Relaxed structures: NdIr3B2

A uniaxial stress strained NdIr3B2 along [11-20]. Positive strain is tensile. The atoms and the rest of the lattice relaxed, so that the only stress is the imposed one.

NdIr3B2 (P6/mmm), spin-polarized, relaxed in PBEsol (VASP):
{"group": "P6/mmm", "cell": {"a": 5.627, "c": 2.909}, "sites": [["B", "2c", "1/3", "2/3", 0], ["Ir", "3g", 0, 0.5, 0.5], ["Nd", "1a", 0, 0, 0]]}

NdIr3B2 (P6/mmm), +1.2% uniaxial strain along [11-20], spin-polarized, relaxed in PBEsol (VASP):
{"group": "Cmmm", "cell": {"a": 5.695, "b": 9.722, "c": 2.898}, "sites": [["B", "4i", 0, 0.3327, 0], ["Ir", "2c", 0, 0.5, 0.5], ["Ir", "4f", 0.25, 0.25, 0.5], ["Nd", "2a", 0, 0, 0]]}

NdIr3B2 (P6/mmm), +2.4% uniaxial strain along [11-20], spin-polarized, relaxed in PBEsol (VASP):
{"group": "Cmmm", "cell": {"a": 5.762, "b": 9.694, "c": 2.888}, "sites": [["B", "4i", 0, 0.332, 0], ["Ir", "2c", 0, 0.5, 0.5], ["Ir", "4f", 0.25, 0.25, 0.5], ["Nd", "2a", 0, 0, 0]]}

NdIr3B2 (P6/mmm), +2.4% uniaxial strain along [11-20], other dimensions held, spin-polarized, relaxed in PBEsol (VASP):
{"group": "Cmmm", "cell": {"a": 5.762, "b": 9.746, "c": 2.909}, "sites": [["B", "4i", 0, 0.3323, 0], ["Ir", "2c", 0, 0.5, 0.5], ["Ir", "4f", 0.25, 0.25, 0.5], ["Nd", "2a", 0, 0, 0]]}
